Tetragonal CaMgNCl from first principles

CaMgNCl was modelled from CaMgNF (I-4m2; itself made from Mg2NF by substitution) by replacing F by Cl.

Method
Structure relaxed by r2SCAN in the program VASP. Also run on that structure: the hybrid HSE06@PBE (GPAW). Relaxed separately: PBE (GPAW) and the machine-learned potential PET-MAD-S 1.6.

Computing times, on virtual CPUs of a shared server
Method | k-points | One run
r2SCAN (VASP) | 6×6×6 | not given
r2SCAN (GPAW) | 6×6×6 | 14 min on 6 CPUs
PBE (GPAW) | 6×6×6 | 11 min on 2 CPUs
mBJ (VASP) | 6×6×6 | not given
HSE06@PBE (GPAW) | 3×3×3 | 3 min on 2 CPUs
PET-MAD-S 1.6 | n/a | under 1 s on 1 CPU
One run is the wall time to compute the 8-atom cell from scratch, at fixed geometry with those k-points, plus any analysis of its bands, orbitals and charges, which differs between methods.

A machine-learned potential finds that this structure, once disturbed, distorts and gains at least 110 meV per atom.

Structure
The crystal is tetragonal (I-4m2). Its primitive cell in extended XYZ format, in Å:
8
Lattice="0 -5.1124 0 -5.1124 0 0 2.5562 -2.5562 -5.2434" pbc="T T T"
N 0 0 0
N -2.556 -5.112 -2.622
Cl -2.556 -2.556 0
Cl 0 -2.556 -2.622
Mg -2.556 -5.112 -0.568
Mg -2.556 -5.112 -4.675
Ca -2.556 -2.556 -2.982
Ca 0 -5.112 -2.262

Ca has 3 Cl at 2.58 to 2.98 and 3 N at 2.26 to 2.58 Å; Mg has 2 Cl at 2.62 and 1 N at 2.05 Å.

Properties
Property | r2SCAN | HSE06@PBE | PBE | PET-MAD-S 1.6
Band gap (eV) | 1.95 | 2.49 | 1.30 | n/a
Formation energy (eV/atom) | −1.339 | n/a | −1.104 | −1.368
Volume per atom (Å³) | 17.13 | n/a | 17.56 | 17.09
Harmonic-mean electron mass (m_e) | 0.261 | n/a | 0.225 | n/a

In r2SCAN the gap is nearly direct; the valence edge is mainly N p; the conduction edge is mainly Mg s, N s and Cl s.

Stability
At 0 K, PET-MAD-S 1.6 finds it unstable, with imaginary vibration at the zone centre (down to 213i cm⁻¹).